Relaxed structures from a DFT study of Ru on Zr's site in ZrO2 (Pca21)

They can include metastable forms and reference structures, such as a clean host or a free molecule. Learned potentials proposed many of the starting structures, and made any amorphous part.

A periodic cell (O64RuZr31, charge -2), relaxed in r2SCAN:
96
Lattice="10.5722 0 0 5.2861 -10.1442 0 5.2861 0 -10.1948" pbc="T T T"
Ru 11.081 -8.877 -9.912
O 14.627 -9.957 -8.966
O 19.961 -9.938 -8.968
O 11.983 -5.277 -8.903
O 17.285 -5.28 -8.925
O 9.348 -4.855 -8.915
O 14.634 -4.871 -8.912
O 6.72 -0.287 -8.864
O 11.995 -0.186 -8.941
O 16.556 -7.971 -8.362
O 13.908 -7.25 -8.379
O 5.98 -2.907 -8.362
O 11.288 -2.882 -8.381
O 8.635 -2.192 -8.384
O 8.607 -7.212 -8.316
O 13.916 -2.18 -8.345
O 11.192 -7.986 -8.029
Zr 18.378 -8.97 -7.703
Zr 13.006 -8.945 -7.668
Zr 15.7 -6.257 -7.665
Zr 7.752 -3.886 -7.665
Zr 5.109 -1.157 -7.692
Zr 10.396 -1.176 -7.691
Zr 10.382 -6.211 -7.61
Zr 13.051 -3.89 -7.645
O 14.443 -9.96 -6.421
O 9.158 -9.949 -6.392
O 6.491 -5.268 -6.366
O 9.129 -4.872 -6.354
O 14.431 -4.883 -6.362
O 6.507 -0.205 -6.357
O 11.809 -0.203 -6.409
O 11.79 -5.248 -6.346
O 9.873 -2.186 -5.86
O 7.246 -7.974 -5.838
O 15.157 -7.261 -5.84
O 7.22 -2.889 -5.824
O 12.51 -2.886 -5.815
O 4.577 -2.19 -5.814
O 12.554 -7.983 -5.729
O 9.872 -7.215 -5.728
Zr 16.028 -8.974 -5.158
Zr 10.744 -8.947 -5.119
Zr 8.075 -6.267 -5.084
Zr 13.4 -6.256 -5.073
Zr 5.447 -3.892 -5.088
Zr 10.728 -3.865 -5.075
Zr 8.098 -1.179 -5.127
Zr 13.385 -1.18 -5.122
O 9.344 -9.952 -3.851
O 14.645 -9.944 -3.88
O 11.979 -0.2 -3.856
O 12.006 -5.259 -3.816
O 6.732 -5.242 -3.811
O 9.366 -4.893 -3.815
O 14.658 -4.902 -3.8
O 6.706 -0.205 -3.825
O 5.994 -7.946 -3.351
O 11.252 -7.972 -3.253
O 5.986 -2.876 -3.27
O 11.274 -2.885 -3.26
O 3.338 -2.189 -3.283
O 8.651 -2.221 -3.345
O 13.916 -7.254 -3.234
O 8.617 -7.249 -3.24
Zr 7.717 -8.966 -2.563
Zr 13.05 -8.982 -2.56
Zr 10.412 -6.262 -2.554
Zr 7.776 -3.872 -2.56
Zr 5.11 -1.171 -2.57
Zr 5.138 -6.329 -2.471
Zr 13.054 -3.894 -2.543
Zr 10.398 -1.138 -2.522
O 8.975 0.001 -1.424
O 9.125 -9.947 -1.306
O 11.803 -5.27 -1.282
O 6.511 -5.225 -1.267
O 3.865 -4.891 -1.261
O 9.149 -4.879 -1.277
O 1.207 -0.179 -1.3
O 6.423 -0.174 -1.276
O 7.306 -7.911 -0.788
O 12.528 -7.985 -0.707
O 4.647 -7.258 -0.671
O 9.903 -7.225 -0.704
O 1.938 -2.887 -0.726
O 7.212 -2.863 -0.738
O 4.557 -2.19 -0.74
O 9.867 -2.229 -0.722
Zr 10.718 -8.948 -0.021
Zr 13.447 -6.315 -0.003
Zr 8.079 -6.244 -0.017
Zr 5.44 -3.875 -0.014
Zr 10.749 -3.908 -0.012
Zr 8.105 -1.163 -0.016
Zr 2.77 -1.142 -0.043

A periodic cell (O64RuZr31, atomic moments summing to 1.9 μB), relaxed in r2SCAN:
96
Lattice="10.5722 0 0 5.2861 -10.1442 0 5.2861 0 -10.1948" pbc="T T T"
Zr 18.66 -6.301 -10.157
Zr 13.391 -6.219 -10.177
Ru 10.958 -8.859 -10.019
O 19.987 -9.897 -9.027
O 14.65 -9.952 -8.928
O 17.297 -5.253 -8.913
O 12.005 -5.249 -8.896
O 9.359 -4.861 -8.902
O 14.649 -4.867 -8.906
O 12.013 -0.168 -8.925
O 6.723 -0.105 -8.94
O 16.578 -7.937 -8.38
O 13.934 -7.242 -8.353
O 11.294 -2.864 -8.401
O 6.014 -2.843 -8.396
O 8.628 -2.161 -8.379
O 13.927 -2.149 -8.353
O 11.264 -7.938 -8.269
O 8.631 -7.217 -8.322
Zr 18.364 -8.949 -7.677
Zr 10.427 -1.175 -7.665
Zr 5.119 -1.141 -7.7
Zr 13.095 -8.934 -7.619
Zr 10.4 -6.206 -7.607
Zr 15.711 -6.247 -7.637
Zr 7.766 -3.871 -7.645
Zr 13.057 -3.863 -7.633
O 9.161 -9.945 -6.407
O 14.455 -9.949 -6.385
O 6.498 -5.246 -6.361
O 9.134 -4.876 -6.352
O 14.427 -4.879 -6.357
O 6.522 -0.188 -6.394
O 11.808 -0.185 -6.38
O 11.787 -5.235 -6.343
O 9.869 -2.192 -5.861
O 7.232 -7.958 -5.832
O 12.52 -7.953 -5.803
O 15.155 -7.261 -5.817
O 9.869 -7.246 -5.784
O 7.215 -2.882 -5.824
O 12.5 -2.87 -5.823
O 4.579 -2.176 -5.846
Zr 10.736 -8.965 -5.114
Zr 16.032 -8.968 -5.112
Zr 8.085 -6.265 -5.086
Zr 13.385 -6.248 -5.08
Zr 5.438 -3.867 -5.101
Zr 10.726 -3.864 -5.064
Zr 8.101 -1.184 -5.118
Zr 13.385 -1.176 -5.118
O 14.642 -9.958 -3.864
O 9.343 -9.956 -3.838
O 6.703 -5.267 -3.809
O 12.009 -5.262 -3.806
O 9.358 -4.911 -3.813
O 14.654 -4.897 -3.805
O 6.703 -0.208 -3.836
O 11.995 -0.205 -3.813
O 5.999 -7.958 -3.288
O 11.258 -7.966 -3.281
O 5.993 -2.89 -3.274
O 11.282 -2.894 -3.251
O 3.35 -2.211 -3.301
O 8.654 -2.239 -3.343
O 8.611 -7.267 -3.239
O 13.934 -7.268 -3.246
Zr 13.04 -8.983 -2.566
Zr 5.141 -6.28 -2.557
Zr 10.409 -6.269 -2.551
Zr 7.773 -3.889 -2.563
Zr 5.106 -1.191 -2.568
Zr 7.735 -8.977 -2.547
Zr 13.056 -3.903 -2.541
Zr 10.378 -1.16 -2.525
O 8.955 -0.006 -1.419
O 9.098 -9.989 -1.283
O 6.503 -5.304 -1.251
O 11.786 -5.272 -1.261
O 9.145 -4.885 -1.268
O 6.409 -0.179 -1.269
O 3.867 -4.995 -1.249
O 1.134 -0.12 -1.244
O 7.205 -2.896 -0.752
O 4.545 -2.233 -0.752
O 12.515 -7.966 -0.723
O 9.851 -7.262 -0.723
O 1.935 -2.879 -0.744
O 9.851 -2.229 -0.728
O 7.262 -7.985 -0.643
O 4.648 -7.449 -0.632
Zr 10.717 -8.955 -0.006
Zr 5.451 -3.9 -0.008
Zr 10.738 -3.89 -0.012
Zr 2.793 -1.19 -0.014
Zr 8.071 -1.185 -0.024

A periodic cell (O64RuZr31, charge +2, atomic moments summing to 1.9 μB), relaxed in r2SCAN:
96
Lattice="10.5722 0 0 5.2861 -10.1442 0 5.2861 0 -10.1948" pbc="T T T"
Ru 10.805 -8.975 -10.15
Zr 16.027 -8.969 -10.192
Zr 13.381 -6.249 -10.181
Zr 10.745 -3.909 -10.193
Zr 8.129 -1.224 -10.173
Zr 18.602 -6.263 -10.135
O 20.014 -9.888 -9.003
O 6.695 -0.143 -8.962
O 14.676 -9.971 -8.909
O 11.992 -5.271 -8.898
O 17.275 -5.241 -8.908
O 9.351 -4.875 -8.906
O 14.629 -4.885 -8.915
O 12.043 -0.159 -8.897
O 11.245 -7.996 -8.55
O 16.57 -7.92 -8.399
O 13.905 -7.271 -8.376
O 6.006 -2.862 -8.386
O 11.285 -2.875 -8.389
O 8.638 -2.166 -8.358
O 13.928 -2.14 -8.377
O 8.633 -7.229 -8.33
Zr 5.13 -1.179 -7.66
Zr 13.098 -8.981 -7.646
Zr 18.331 -8.922 -7.62
Zr 10.397 -6.219 -7.632
Zr 15.685 -6.247 -7.63
Zr 7.764 -3.873 -7.635
Zr 13.05 -3.865 -7.644
Zr 10.447 -1.185 -7.621
O 9.144 -9.958 -6.403
O 14.431 -9.951 -6.363
O 6.495 -5.247 -6.366
O 11.782 -5.236 -6.359
O 9.155 -4.886 -6.373
O 14.415 -4.885 -6.361
O 6.515 -0.181 -6.396
O 11.783 -0.166 -6.327
O 12.465 -7.914 -5.919
O 9.852 -7.272 -5.851
O 7.201 -7.939 -5.819
O 15.132 -7.27 -5.822
O 7.221 -2.882 -5.819
O 12.498 -2.857 -5.842
O 4.577 -2.179 -5.84
O 9.862 -2.187 -5.818
Zr 10.734 -8.964 -5.114
Zr 16.011 -8.948 -5.067
Zr 13.364 -6.254 -5.102
Zr 8.093 -6.248 -5.106
Zr 5.439 -3.869 -5.103
Zr 10.741 -3.874 -5.083
Zr 8.089 -1.183 -5.101
Zr 13.379 -1.178 -5.095
O 9.357 -9.951 -3.829
O 14.636 -9.97 -3.812
O 6.704 -5.267 -3.815
O 12.013 -5.258 -3.807
O 9.355 -4.89 -3.818
O 14.65 -4.886 -3.818
O 6.709 -0.181 -3.833
O 12.012 -0.202 -3.744
O 6.014 -7.947 -3.265
O 11.307 -7.936 -3.311
O 8.641 -7.266 -3.281
O 13.963 -7.278 -3.267
O 6.011 -2.886 -3.274
O 11.3 -2.89 -3.265
O 3.371 -2.214 -3.297
O 8.647 -2.189 -3.262
Zr 13.053 -8.954 -2.56
Zr 10.416 -6.253 -2.554
Zr 5.156 -6.236 -2.606
Zr 5.121 -1.192 -2.565
Zr 10.394 -1.197 -2.55
Zr 7.784 -8.94 -2.545
Zr 7.773 -3.889 -2.547
Zr 13.066 -3.901 -2.539
O 9.122 -10.004 -1.27
O 14.484 -9.922 -1.255
O 6.5 -5.311 -1.257
O 11.77 -5.255 -1.251
O 3.864 -5.036 -1.253
O 9.141 -4.897 -1.263
O 6.516 -0.193 -1.271
O 1.126 -0.101 -1.175
O 9.81 -7.31 -0.755
O 4.566 -2.246 -0.754
O 7.162 -8.013 -0.677
O 12.51 -7.938 -0.743
O 1.924 -2.86 -0.749
O 7.226 -2.9 -0.719
O 9.852 -2.189 -0.737
O 4.621 -7.502 -0.587
Zr 10.718 -3.88 -0.006
Zr 8.098 -1.18 -0.013

A periodic cell (O64RuZr31, charge +4), relaxed in r2SCAN:
96
Lattice="10.5722 0 0 5.2861 -10.1442 0 5.2861 0 -10.1948" pbc="T T T"
Zr 16.015 -8.936 -10.159
Zr 13.451 -6.173 -10.166
Zr 18.556 -6.254 -10.114
Zr 8.189 -1.299 -10.107
Ru 11.003 -8.9 -10.03
O 20.222 -9.894 -9.214
O 14.78 -10.003 -8.876
O 11.999 -5.276 -8.873
O 17.28 -5.225 -8.889
O 9.346 -4.864 -8.898
O 14.642 -4.859 -8.908
O 6.859 -0.078 -8.918
O 12.143 -0.096 -8.861
O 11.324 -7.954 -8.489
O 11.359 -2.831 -8.486
O 16.616 -7.847 -8.411
O 8.73 -7.278 -8.394
O 13.952 -7.281 -8.416
O 6.075 -2.82 -8.423
O 13.982 -2.122 -8.377
O 8.719 -2.189 -8.329
Zr 5.176 -1.198 -7.655
Zr 13.217 -8.962 -7.566
Zr 18.303 -8.848 -7.555
Zr 15.691 -6.215 -7.599
Zr 10.396 -6.138 -7.577
Zr 7.776 -3.863 -7.619
Zr 13.068 -3.833 -7.632
Zr 10.525 -1.202 -7.592
O 9.184 -9.928 -6.495
O 6.508 -5.235 -6.357
O 9.167 -4.87 -6.362
O 14.424 -4.867 -6.354
O 6.549 -0.165 -6.395
O 14.485 -9.964 -6.34
O 11.789 -5.195 -6.329
O 11.801 -0.131 -6.288
O 12.471 -7.901 -5.903
O 9.832 -7.271 -5.875
O 12.477 -2.801 -5.884
O 4.584 -2.151 -5.861
O 7.183 -7.915 -5.784
O 15.121 -7.282 -5.839
O 7.206 -2.872 -5.837
O 9.87 -2.19 -5.83
Zr 10.745 -8.956 -5.131
Zr 8.105 -6.233 -5.093
Zr 13.36 -6.238 -5.086
Zr 5.433 -3.847 -5.102
Zr 8.087 -1.188 -5.108
Zr 13.377 -1.153 -5.106
Zr 15.999 -8.946 -5.024
Zr 10.745 -3.84 -5.034
O 9.332 -9.931 -3.854
O 14.615 -9.971 -3.841
O 6.685 -5.273 -3.823
O 12.024 -5.249 -3.784
O 9.357 -4.917 -3.822
O 14.637 -4.866 -3.822
O 6.678 -0.217 -3.826
O 11.99 -0.212 -3.697
O 8.676 -2.273 -3.355
O 11.279 -7.933 -3.343
O 8.634 -7.264 -3.283
O 13.978 -7.298 -3.29
O 6.008 -2.895 -3.276
O 3.363 -2.223 -3.35
O 6.015 -7.959 -3.188
O 11.298 -2.897 -3.233
Zr 5.134 -6.217 -2.657
Zr 13.011 -8.982 -2.572
Zr 7.813 -8.942 -2.587
Zr 10.437 -6.255 -2.559
Zr 7.771 -3.917 -2.581
Zr 5.089 -1.207 -2.571
Zr 13.069 -3.887 -2.528
Zr 10.295 -1.207 -2.544
O 8.837 -0.085 -1.436
O 9.172 -4.861 -1.271
O 8.979 -10.042 -1.25
O 6.516 -5.419 -1.241
O 11.782 -5.258 -1.238
O 3.883 -5.125 -1.243
O 6.318 -0.183 -1.222
O 0.9 -0.015 -1.08
O 12.533 -7.934 -0.759
O 9.811 -7.301 -0.781
O 7.212 -2.958 -0.775
O 4.541 -2.325 -0.793
O 1.924 -2.853 -0.749
O 9.857 -2.192 -0.711
O 7.239 -8.031 -0.583
O 4.633 -7.762 -0.593
Zr 5.464 -3.963 -0.013
Zr 10.742 -3.875 -0.017
Zr 7.992 -1.25 -0.025

A periodic cell (O64RuZr31, charge -4), relaxed in r2SCAN:
96
Lattice="10.5722 0 0 5.2861 -10.1442 0 5.2861 0 -10.1948" pbc="T T T"
Zr 13.37 -6.241 -10.193
Zr 18.676 -6.245 -10.185
Zr 16.031 -3.872 -10.181
Zr 8.096 -1.169 -10.183
Zr 13.381 -1.189 -10.178
O 14.639 -9.972 -8.956
O 11.933 -0.231 -8.969
O 19.828 -10.025 -8.929
O 11.966 -5.295 -8.895
O 17.259 -5.277 -8.885
O 9.326 -4.86 -8.9
O 14.628 -4.89 -8.908
O 6.774 -0.283 -8.832
O 16.548 -7.979 -8.412
O 13.894 -7.271 -8.384
O 5.975 -2.896 -8.352
O 11.278 -2.909 -8.366
O 13.925 -2.248 -8.372
O 8.609 -7.229 -8.349
O 8.655 -2.232 -8.333
O 11.244 -7.99 -7.871
Zr 18.379 -9.003 -7.774
Zr 12.982 -8.967 -7.666
Zr 15.685 -6.278 -7.669
Zr 10.39 -1.199 -7.688
Zr 5.131 -1.103 -7.729
Zr 10.347 -6.279 -7.572
Zr 7.745 -3.911 -7.61
Zr 13.036 -3.908 -7.639
O 14.44 -9.979 -6.433
O 9.169 -9.934 -6.398
O 14.413 -4.887 -6.37
O 11.828 -0.224 -6.445
O 6.437 -5.266 -6.336
O 11.768 -5.266 -6.325
O 9.081 -4.91 -6.318
O 6.505 -0.214 -6.336
O 17.829 -7.972 -6.014
O 15.122 -7.284 -5.904
O 7.221 -2.871 -5.812
O 12.515 -2.889 -5.81
O 4.576 -2.18 -5.831
O 9.879 -2.191 -5.825
O 9.834 -7.208 -5.66
O 12.596 -8.022 -5.623
Zr 16.07 -8.965 -5.221
Zr 10.75 -8.935 -5.122
Zr 13.402 -6.248 -5.076
Zr 5.435 -3.874 -5.066
Zr 10.719 -3.878 -5.052
Zr 8.094 -1.159 -5.119
Zr 13.405 -1.169 -5.128
Zr 7.973 -6.371 -4.977
O 9.366 -9.968 -3.871
O 14.64 -9.89 -3.907
O 11.963 -0.139 -3.905
O 6.249 -7.644 -3.761
O 12.011 -5.259 -3.794
O 6.774 -5.109 -3.809
O 9.38 -4.878 -3.78
O 14.655 -4.889 -3.817
O 6.722 -0.185 -3.819
O 13.938 -7.218 -3.254
O 11.304 -2.865 -3.261
O 5.992 -2.823 -3.254
O 3.346 -2.18 -3.283
O 8.654 -2.171 -3.314
O 11.269 -7.969 -3.218
O 8.661 -7.247 -3.177
Zr 13.083 -8.943 -2.576
Zr 5.112 -1.13 -2.568
Zr 7.616 -8.94 -2.498
Zr 10.412 -6.256 -2.539
Zr 13.063 -3.876 -2.541
Zr 7.792 -3.839 -2.54
Zr 10.408 -1.073 -2.534
Zr 5.158 -6.436 -2.439
O 14.292 -10.059 -1.341
O 9.17 -9.9 -1.293
O 11.795 -5.266 -1.256
O 6.515 -5.25 -1.267
O 3.876 -4.855 -1.265
O 9.154 -4.862 -1.257
O 1.407 -0.439 -1.318
O 6.481 -0.188 -1.291
Ru 5.452 -8.919 -1.004
O 12.52 -7.963 -0.716
O 7.218 -7.887 -0.721
O 9.88 -7.22 -0.681
O 1.98 -2.959 -0.652
O 7.211 -2.9 -0.701
O 4.588 -2.178 -0.719
O 9.869 -2.204 -0.73
O 4.529 -7.163 -0.643
Zr 10.721 -8.964 -0.05
Zr 5.428 -3.908 -0.016

A periodic cell (O64RuZr31, charge -3, atomic moments summing to 1 μB), relaxed in r2SCAN:
96
Lattice="10.5722 0 0 5.2861 -10.1442 0 5.2861 0 -10.1948" pbc="T T T"
Zr 18.679 -6.254 -10.192
Zr 13.375 -6.225 -10.192
Zr 16.03 -3.865 -10.181
Zr 8.095 -1.174 -10.169
Zr 13.4 -1.17 -10.186
O 11.939 -0.232 -8.968
O 14.646 -9.976 -8.95
O 19.827 -10.026 -8.917
O 11.971 -5.295 -8.896
O 17.264 -5.281 -8.895
O 9.33 -4.867 -8.908
O 14.627 -4.901 -8.914
O 6.778 -0.281 -8.827
O 16.551 -7.98 -8.411
O 13.894 -7.279 -8.399
O 8.616 -7.239 -8.365
O 5.979 -2.898 -8.354
O 11.275 -2.913 -8.356
O 13.929 -2.254 -8.39
O 8.659 -2.236 -8.332
O 11.244 -8.001 -7.852
Zr 18.379 -9.003 -7.764
Zr 12.99 -8.974 -7.658
Zr 15.686 -6.281 -7.67
Zr 10.396 -1.2 -7.681
Zr 5.132 -1.104 -7.729
Zr 10.353 -6.284 -7.577
Zr 7.749 -3.917 -7.622
Zr 13.04 -3.905 -7.639
O 14.443 -9.98 -6.421
O 9.168 -9.935 -6.389
O 14.416 -4.888 -6.368
O 11.827 -0.222 -6.431
O 6.445 -5.269 -6.34
O 11.775 -5.277 -6.325
O 9.089 -4.909 -6.324
O 6.507 -0.222 -6.335
O 17.824 -7.969 -5.994
O 15.12 -7.282 -5.901
O 7.22 -2.879 -5.81
O 12.51 -2.891 -5.812
O 4.569 -2.179 -5.834
O 9.875 -2.192 -5.813
O 9.832 -7.204 -5.663
O 12.597 -8.034 -5.609
Zr 16.062 -8.958 -5.211
Zr 10.74 -8.938 -5.138
Zr 13.395 -6.255 -5.078
Zr 5.438 -3.868 -5.083
Zr 10.719 -3.89 -5.066
Zr 8.091 -1.165 -5.125
Zr 13.399 -1.173 -5.128
Zr 7.982 -6.355 -4.992
O 9.348 -9.958 -3.86
O 14.636 -9.887 -3.886
O 11.957 -0.137 -3.884
O 12.012 -5.26 -3.791
O 6.756 -5.124 -3.8
O 9.37 -4.87 -3.78
O 14.661 -4.9 -3.815
O 6.698 -0.193 -3.827
O 6.213 -7.667 -3.709
O 11.292 -2.864 -3.266
O 5.987 -2.831 -3.258
O 3.343 -2.183 -3.285
O 8.643 -2.155 -3.298
O 11.257 -7.966 -3.226
O 8.654 -7.244 -3.184
O 13.955 -7.246 -3.241
Zr 13.026 -8.953 -2.602
Zr 5.106 -1.142 -2.564
Zr 10.409 -1.1 -2.562
Zr 7.672 -8.953 -2.519
Zr 5.153 -6.341 -2.502
Zr 10.407 -6.247 -2.538
Zr 13.053 -3.872 -2.532
Zr 7.784 -3.833 -2.536
O 14.35 -9.991 -1.333
O 9.17 -9.909 -1.286
O 11.789 -5.263 -1.256
O 6.519 -5.248 -1.263
O 9.152 -4.859 -1.256
O 3.874 -4.848 -1.269
O 1.382 -0.435 -1.3
O 6.501 -0.188 -1.298
Ru 5.493 -8.915 -0.924
O 12.513 -7.958 -0.73
O 7.213 -7.907 -0.744
O 4.558 -7.158 -0.698
O 9.865 -7.228 -0.688
O 1.973 -2.953 -0.657
O 7.215 -2.89 -0.698
O 4.588 -2.177 -0.719
O 9.866 -2.195 -0.747
Zr 10.724 -8.965 -0.041
Zr 5.432 -3.898 -0.006

A periodic cell (O64RuZr31, charge -1, atomic moments summing to 1 μB), relaxed in r2SCAN:
96
Lattice="10.5722 0 0 5.2861 -10.1442 0 5.2861 0 -10.1948" pbc="T T T"
Zr 18.706 -6.311 -10.186
Ru 10.932 -8.9 -10.015
O 19.944 -9.925 -8.972
O 14.629 -9.953 -8.934
O 11.998 -5.255 -8.906
O 17.291 -5.269 -8.916
O 9.36 -4.862 -8.903
O 14.642 -4.872 -8.908
O 6.703 -0.187 -8.894
O 11.994 -0.185 -8.927
O 16.569 -7.956 -8.371
O 13.929 -7.259 -8.378
O 5.994 -2.879 -8.374
O 11.288 -2.876 -8.38
O 8.626 -2.175 -8.374
O 11.28 -7.936 -8.277
O 8.63 -7.227 -8.328
O 13.92 -2.168 -8.35
Zr 18.363 -8.964 -7.684
Zr 15.706 -6.254 -7.654
Zr 7.758 -3.883 -7.655
Zr 5.115 -1.154 -7.689
Zr 10.41 -1.18 -7.671
Zr 13.066 -8.95 -7.639
Zr 10.399 -6.219 -7.625
Zr 13.058 -3.877 -7.639
O 9.157 -9.951 -6.39
O 14.446 -9.958 -6.391
O 6.495 -5.259 -6.363
O 11.786 -5.243 -6.354
O 9.133 -4.879 -6.355
O 14.43 -4.885 -6.358
O 6.511 -0.191 -6.37
O 11.805 -0.197 -6.385
O 9.871 -2.19 -5.852
O 7.237 -7.962 -5.836
O 12.523 -7.957 -5.804
O 15.153 -7.27 -5.837
O 9.876 -7.249 -5.792
O 7.221 -2.889 -5.821
O 12.509 -2.88 -5.815
O 4.58 -2.186 -5.821
Zr 10.739 -8.962 -5.104
Zr 16.034 -8.971 -5.126
Zr 8.085 -6.268 -5.089
Zr 13.394 -6.256 -5.082
Zr 5.443 -3.886 -5.087
Zr 10.732 -3.869 -5.075
Zr 8.097 -1.186 -5.113
Zr 13.387 -1.181 -5.109
O 14.65 -9.955 -3.86
O 9.351 -9.959 -3.833
O 6.729 -5.252 -3.812
O 12.01 -5.26 -3.815
O 9.368 -4.902 -3.816
O 14.659 -4.904 -3.797
O 6.713 -0.201 -3.823
O 11.994 -0.198 -3.822
O 11.267 -7.962 -3.277
O 5.999 -7.946 -3.324
O 8.625 -7.265 -3.254
O 13.922 -7.269 -3.261
O 5.995 -2.879 -3.272
O 11.279 -2.889 -3.256
O 3.348 -2.2 -3.281
O 8.657 -2.223 -3.33
Zr 13.054 -8.982 -2.551
Zr 10.414 -6.265 -2.551
Zr 7.774 -3.882 -2.555
Zr 5.113 -1.181 -2.559
Zr 7.725 -8.962 -2.538
Zr 5.135 -6.313 -2.494
Zr 13.058 -3.9 -2.542
Zr 10.397 -1.154 -2.519
O 14.287 -10.118 -1.392
O 9.117 -9.961 -1.281
O 11.795 -5.271 -1.274
O 6.505 -5.241 -1.265
O 3.863 -4.918 -1.251
O 9.147 -4.885 -1.272
O 1.194 -0.164 -1.26
O 6.43 -0.177 -1.269
O 12.504 -7.972 -0.718
O 7.239 -7.916 -0.739
O 4.607 -7.315 -0.692
O 9.868 -7.252 -0.723
O 1.939 -2.888 -0.727
O 7.211 -2.87 -0.74
O 4.553 -2.199 -0.733
O 9.863 -2.225 -0.72
Zr 10.718 -8.954 -0.011
Zr 8.086 -6.239 -0.007
Zr 5.446 -3.879 -0.01
Zr 10.744 -3.901 -0.008
Zr 2.776 -1.169 -0.021
Zr 8.092 -1.169 -0.016

A periodic cell (O64RuZr31, charge +1, atomic moments summing to 2.8 μB), relaxed in r2SCAN:
96
Lattice="10.5722 0 0 5.2861 -10.1442 0 5.2861 0 -10.1948" pbc="T T T"
Zr 16.006 -8.953 -10.192
Zr 13.404 -6.204 -10.17
Zr 8.101 -1.216 -10.181
Zr 18.636 -6.295 -10.147
Ru 10.966 -8.876 -10.009
O 20.061 -9.886 -9.066
O 14.684 -9.964 -8.913
O 17.294 -5.25 -8.909
O 12.001 -5.249 -8.888
O 9.355 -4.856 -8.9
O 14.645 -4.868 -8.908
O 12.049 -0.151 -8.911
O 6.758 -0.102 -8.928
O 11.264 -7.927 -8.367
O 16.581 -7.92 -8.387
O 13.926 -7.248 -8.361
O 11.305 -2.859 -8.415
O 6.025 -2.842 -8.404
O 8.646 -2.167 -8.372
O 13.94 -2.138 -8.36
O 8.648 -7.223 -8.33
Zr 18.352 -8.926 -7.652
Zr 5.137 -1.158 -7.687
Zr 13.134 -8.946 -7.602
Zr 10.392 -6.172 -7.601
Zr 15.705 -6.242 -7.627
Zr 7.765 -3.87 -7.64
Zr 13.059 -3.851 -7.63
Zr 10.451 -1.182 -7.647
O 14.457 -9.957 -6.375
O 9.16 -9.944 -6.425
O 6.495 -5.244 -6.359
O 9.136 -4.877 -6.354
O 14.423 -4.879 -6.354
O 6.523 -0.175 -6.394
O 11.802 -0.174 -6.358
O 11.782 -5.222 -6.34
O 4.58 -2.172 -5.852
O 9.866 -2.194 -5.856
O 7.22 -7.949 -5.832
O 12.503 -7.937 -5.838
O 9.862 -7.255 -5.817
O 15.144 -7.27 -5.826
O 7.209 -2.877 -5.832
O 12.495 -2.855 -5.834
Zr 10.733 -8.963 -5.113
Zr 16.025 -8.963 -5.09
Zr 8.085 -6.263 -5.087
Zr 13.377 -6.247 -5.081
Zr 5.434 -3.866 -5.097
Zr 10.729 -3.857 -5.054
Zr 8.095 -1.188 -5.112
Zr 13.383 -1.17 -5.116
O 14.637 -9.964 -3.859
O 9.338 -9.95 -3.837
O 6.697 -5.271 -3.811
O 12.011 -5.26 -3.802
O 9.356 -4.916 -3.815
O 14.65 -4.895 -3.805
O 6.697 -0.208 -3.834
O 11.999 -0.209 -3.786
O 6.007 -7.956 -3.277
O 11.262 -7.956 -3.299
O 13.943 -7.277 -3.259
O 5.996 -2.891 -3.274
O 3.354 -2.216 -3.312
O 8.655 -2.244 -3.342
O 8.612 -7.272 -3.249
O 11.285 -2.894 -3.249
Zr 13.035 -8.982 -2.566
Zr 5.14 -6.273 -2.573
Zr 10.412 -6.268 -2.551
Zr 7.77 -3.897 -2.567
Zr 5.1 -1.195 -2.567
Zr 7.746 -8.973 -2.546
Zr 13.059 -3.901 -2.54
Zr 10.361 -1.169 -2.53
O 8.936 -0.014 -1.417
O 9.069 -10.006 -1.273
O 11.782 -5.268 -1.256
O 9.147 -4.883 -1.268
O 6.392 -0.181 -1.26
O 6.505 -5.323 -1.248
O 3.866 -5.024 -1.247
O 1.059 -0.064 -1.217
O 1.927 -2.866 -0.751
O 7.204 -2.905 -0.756
O 4.542 -2.253 -0.758
O 12.512 -7.956 -0.734
O 9.83 -7.276 -0.736
O 9.846 -2.227 -0.733
O 7.241 -7.996 -0.609
O 4.658 -7.506 -0.636
Zr 5.453 -3.911 -0.011
Zr 10.734 -3.885 -0.017
Zr 8.059 -1.201 -0.028
